Crystal record: Al5B2P7 (Imm2)

The starting structure is that of AlP (F-43m), with 2/7 of the Al replaced by B in one ordered arrangement.

How was it computed?
PBEsol: plane-wave DFT (VASP), gave the structure
mBJ: DFT with a model potential (VASP), at the PBEsol geometry
PET-OMat-S+D3(BJ): machine-learned potential, relaxed for itself

Computing times, on virtual CPUs of a shared server
Method | k-points | Work | Runs | Total CPU time
PBEsol (VASP) | 7×7×7 | 5 cells of 14 atoms, relaxed | 47 | 2.2 h
PET-OMat-S+D3(BJ) | n/a | 5 cells of 14 atoms, relaxed, some with phonons and elastic constants | 164 | 1.4 min
This crystal was computed as one of a series. A total includes any relaxation, mostly from another method's geometry, and further runs for band edges, spin states, other properties or references, whose cells and meshes can differ.

The formation energy's elemental references include orthorhombic P.

Where are the atoms?
{"space_group": "Imm2 (No. 44)", "abc_angstrom": [3.631, 25.727, 5.277], "angles": [90, 90, 90], "sites": [["B", "4d", 0, 0.4352, 0.992], ["Al", "2a", 0, 0, 0.9968], ["Al", "4d", 0, 0.1358, 0.9966], ["Al", "4d", 0, 0.2929, 0.0034], ["P", "4d", 0, 0.0683, 0.6964], ["P", "2b", 0.5, 0, 0.2843], ["P", "4d", 0, 0.3723, 0.7722], ["P", "4d", 0, 0.2144, 0.774]]}

What does the calculation predict?
Property | Method and value
Band gap (eV) | PBEsol gives 0.76, mBJ gives 1.64
Formation energy (eV/atom) | PBEsol gives −0.376, PET-OMat-S+D3(BJ) gives −0.390
Volume per atom (Å³) | PBEsol gives 17.60, PET-OMat-S+D3(BJ) gives 17.42
Bulk modulus (GPa) | PET-OMat-S+D3(BJ) gives 102
Harmonic-mean electron mass (m_e) | PBEsol gives 0.339, mBJ gives 0.399

In PBEsol the gap is nearly direct; the valence edge is mainly P p; the conduction edge is mainly P s and B p.

What is known of its stability?
At 0 K, PET-OMat-S+D3(BJ) finds no imaginary vibration in a supercell of 56 atoms.